Relaxed structures: Pd3In

In Pd3In, a fraction x of the In atoms was replaced by Al. Every composition used one cell of 12 atoms with 3 of these sites, and the atoms and the lattice relaxed.

Pd3In (Immm), relaxed in r2SCAN (our DFT code):
{"group": "Immm", "cell": {"a": 4.119, "b": 4.125, "c": 7.527}, "sites": [["In", "2c", 0, 0, 0.5], ["Pd", "2a", 0, 0, 0], ["Pd", "4j", 0, 0.5, 0.25]]}

Pd3In (Immm), relaxed in PBEsol (our DFT code):
{"group": "Immm", "cell": {"a": 4.085, "b": 4.09, "c": 7.491}, "sites": [["In", "2c", 0, 0, 0.5], ["Pd", "2a", 0, 0, 0], ["Pd", "4j", 0, 0.5, 0.25]]}

Pd3In (Immm), relaxed in r2SCAN+rVV10 (our DFT code):
{"group": "Immm", "cell": {"a": 4.106, "b": 4.11, "c": 7.469}, "sites": [["In", "2c", 0, 0, 0.5], ["Pd", "2a", 0, 0, 0], ["Pd", "4j", 0, 0.5, 0.25]]}

Pd3In (Immm), relaxed in r2SCAN-L (VASP):
{"group": "Immm", "cell": {"a": 4.149, "b": 4.155, "c": 7.593}, "sites": [["In", "2c", 0, 0, 0.5], ["Pd", "2a", 0, 0, 0], ["Pd", "4j", 0, 0.5, 0.25]]}

Pd3In (Immm), relaxed in HSE06 (our DFT code):
{"group": "Immm", "cell": {"a": 4.145, "b": 4.155, "c": 7.445}, "sites": [["In", "2c", 0, 0, 0.5], ["Pd", "2a", 0, 0, 0], ["Pd", "4j", 0, 0.5, 0.25]]}

Pd9AlIn2 (Immm), relaxed in PBEsol (our DFT code):
{"group": "Immm", "cell": {"a": 4.082, "b": 7.314, "c": 12.225}, "sites": [["Al", "2d", 0, 0.5, 0], ["In", "4j", 0, 0.5, 0.3383], ["Pd", "2a", 0, 0, 0], ["Pd", "4h", 0, 0.2293, 0.5], ["Pd", "4i", 0, 0, 0.3274], ["Pd", "8l", 0, 0.2593, 0.1627]]}

Pd9AlIn2 (Immm), relaxed in r2SCAN+rVV10 (our DFT code):
{"group": "Immm", "cell": {"a": 4.117, "b": 7.249, "c": 12.314}, "sites": [["Al", "2d", 0, 0.5, 0], ["In", "4j", 0, 0.5, 0.339], ["Pd", "2a", 0, 0, 0], ["Pd", "4h", 0, 0.2266, 0.5], ["Pd", "4i", 0, 0, 0.3256], ["Pd", "8l", 0, 0.2604, 0.1622]]}

Pd9AlIn2 (Immm), relaxed in r2SCAN-L (VASP):
{"group": "Immm", "cell": {"a": 4.174, "b": 7.32, "c": 12.459}, "sites": [["Al", "2d", 0, 0.5, 0], ["In", "4j", 0, 0.5, 0.3399], ["Pd", "2a", 0, 0, 0], ["Pd", "4h", 0, 0.2232, 0.5], ["Pd", "4i", 0, 0, 0.3238], ["Pd", "8l", 0, 0.2624, 0.1613]]}

Pd9AlIn2 (Immm), relaxed in HSE06 (our DFT code):
{"group": "Immm", "cell": {"a": 4.17, "b": 7.186, "c": 12.451}, "sites": [["Al", "2d", 0, 0.5, 0], ["In", "4j", 0, 0.5, 0.3395], ["Pd", "2a", 0, 0, 0], ["Pd", "4h", 0, 0.2239, 0.5], ["Pd", "4i", 0, 0, 0.3238], ["Pd", "8l", 0, 0.2625, 0.1612]]}

Pd9Al2In (Immm), unstable to distortion according to a learned potential, relaxed in PBEsol (our DFT code):
{"group": "Immm", "cell": {"a": 4.022, "b": 7.292, "c": 12.087}, "sites": [["Al", "4j", 0, 0.5, 0.3296], ["In", "2d", 0, 0.5, 0], ["Pd", "2a", 0, 0, 0], ["Pd", "4h", 0, 0.264, 0.5], ["Pd", "4i", 0, 0, 0.3354], ["Pd", "8l", 0, 0.2421, 0.1692]]}

Pd3Al (Immm), relaxed in r2SCAN (our DFT code):
{"group": "Immm", "cell": {"a": 4.0, "b": 4.015, "c": 7.253}, "sites": [["Al", "2c", 0, 0, 0.5], ["Pd", "2a", 0, 0, 0], ["Pd", "4j", 0, 0.5, 0.2495]]}

Pd3Al (Immm), relaxed in PBEsol (our DFT code):
{"group": "Immm", "cell": {"a": 3.972, "b": 3.977, "c": 7.254}, "sites": [["Al", "2c", 0, 0, 0.5], ["Pd", "2a", 0, 0, 0], ["Pd", "4j", 0, 0.5, 0.2499]]}

Pd3Al (Immm), relaxed in r2SCAN+rVV10 (our DFT code):
{"group": "Immm", "cell": {"a": 3.994, "b": 4.008, "c": 7.201}, "sites": [["Al", "2c", 0, 0, 0.5], ["Pd", "2a", 0, 0, 0], ["Pd", "4j", 0, 0.5, 0.2495]]}
